Monoclinic Sc2Si3Ge3 from first principles

Sc2Si3Ge3 was built from YGe3 (Cmcm) by making a 2 + 2 superlattice of Ge and Si (001) planes, then replacing Y by Sc.

How was it computed?
r2SCAN: meta-GGA DFT, gave the structure
HSE06: hybrid DFT, relaxed for itself
PBEsol: plane-wave DFT, relaxed for itself

Computing times, on virtual CPUs of a shared AMD EPYC server
Method | k-points | One run
r2SCAN | 8×4×8 | 1.9 min on 2 CPUs
PBEsol | 8×4×8 | 1.9 min on 1 CPU
r2SCAN+SOC | 8×4×8 | 1.8 min on 8 CPUs
HSE06 | 8×4×8 | 59 s on 16 CPUs
One run is the wall time to compute the 16-atom cell from scratch, at fixed geometry with those k-points, plus any analysis of its bands, orbitals and charges, which differs between methods.

HSE06 tends to make a metal's bands too wide and its moments too large, so a GGA is often nearer to measurement. The density of states is a broadened average over interpolated bands, and can be 20% or more from the value at the Fermi level itself. The k-mesh alone can make changes of about 3% in the density of states, so its trend here is hardly resolved.

Where are the atoms?
The crystal is monoclinic (C2/m). Its primitive cell in POSCAR format:
Sc2Si3Ge3
1.0
-0.7182 3.7278 0
-0.0013 -0.0002 7.5311
10.0119 -0.0043 -0.0018
Si Ge Sc
6 6 4
Direct
0.5376 0.127 0.0751
0.4624 0.373 0.9249
0.3117 0.1377 0.6234
0.6883 0.3623 0.3766
0.1901 0.1308 0.3803
0.8099 0.3692 0.6197
0.5411 0.6229 0.0821
0.4589 0.8771 0.9179
0.3131 0.6147 0.6261
0.6869 0.8853 0.3739
0.1874 0.6191 0.3747
0.8126 0.8809 0.6253
0.9181 0.1296 0.8362
0.9185 0.6208 0.8371
0.0819 0.3704 0.1638
0.0815 0.8792 0.1629

What is known of its stability?
At 0 K, PBEsol finds no imaginary vibration at the zone centre.

What does the calculation predict?
Formation energy (eV/atom): r2SCAN gives −0.353, HSE06 gives −0.363, PBEsol gives −0.457
Volume per atom (Å³): r2SCAN gives 17.57, HSE06 gives 17.42, PBEsol gives 17.03
Bulk modulus (GPa): r2SCAN gives 91, PBEsol gives 95
Density of states within 0.4 eV of E_F (states/eV per atom): r2SCAN gives 0.33, HSE06 gives 0.29, PBEsol gives 0.35

It has no band gap in r2SCAN, and the states at the Fermi level are mainly Sc d, Ge p and Si p. It has none in HSE06 either.